Relaxed structures: SiGe3N4O2

One point defect at a time was put into SiGe3N4O2: O interstitial; H interstitial. The perfect cell has 30 atoms. Its lattice was held, and the atoms relaxed.

A neutral O interstitial in SiGe3N4O2 (P1), 30-atom cell, relaxed in PBEsol:
31
Lattice="4.6061 -2.8645 -5.0516 -4.6356 -2.869 -5.0759 -0.0105 5.7015 -5.0456" pbc="T T T"
O -0.912 1.313 -12.485
N -2.148 0.64 -12.059
N 1.799 0.753 -12.044
O -0.057 -1.449 -11.651
Ge 1.588 -0.898 -11.283
Ge 2.917 1.987 -11.293
Ge -1.682 -0.957 -11.211
Ge -3.153 1.956 -11.191
O 0.014 -4.606 -9.69
N 1.989 -0.734 -9.502
N 2.621 2.22 -9.498
N -2.006 -0.711 -9.437
N -2.652 2.063 -9.447
O -0.106 1.221 -9.168
Si -1.639 0.843 -8.752
Ge 1.585 0.908 -8.748
N 2.661 -2.116 -7.097
N -1.943 0.729 -7.06
N -2.787 -2.147 -6.943
N 1.808 0.753 -6.948
O -0.046 -1.48 -6.601
O -0.087 4.206 -6.585
Ge -1.661 -0.882 -6.233
Ge 1.578 -0.913 -6.239
N -1.99 -0.65 -4.453
N 2.038 -0.747 -4.478
O -0.076 1.23 -4.1
Si 3.17 -1.916 -3.878
Ge -3.046 -1.971 -3.751
Ge 1.588 0.831 -3.653
Si -1.629 0.885 -3.733

A neutral H interstitial in SiGe3N4O2 (P1), 30-atom cell, relaxed in PBEsol:
31
Lattice="4.6061 -2.8645 -5.0516 -4.6356 -2.869 -5.0759 -0.0105 5.7015 -5.0456" pbc="T T T"
N -1.831 0.812 -12.096
N 1.82 0.849 -11.924
O 0.034 -1.448 -11.7
Ge -1.58 -0.824 -11.278
Ge -2.999 1.991 -11.322
Ge 1.645 -0.848 -11.227
Ge 3.021 2.061 -11.228
N -1.938 -0.606 -9.474
N 1.967 -0.698 -9.426
N -2.783 2.07 -9.37
N 2.669 2.266 -9.435
O -0.085 -4.366 -9.211
O -0.096 1.413 -9.182
H -3.689 1.636 -9.075
Si -1.546 0.881 -8.701
Ge 1.588 0.966 -8.708
N 2.777 -2.028 -7.025
N -1.835 0.808 -7.018
N -2.782 -2.007 -6.908
N 1.834 0.851 -6.901
O 0.031 -1.472 -6.558
O 0.012 4.212 -6.492
Ge -1.569 -0.816 -6.188
Ge 1.647 -0.834 -6.184
N 1.987 -0.685 -4.379
N -1.921 -0.587 -4.394
O -0.054 1.387 -4.104
Si 3.024 -1.89 -3.683
Si -1.576 0.972 -3.673
Ge 1.614 0.966 -3.651
Ge -3.039 -1.8 -3.613
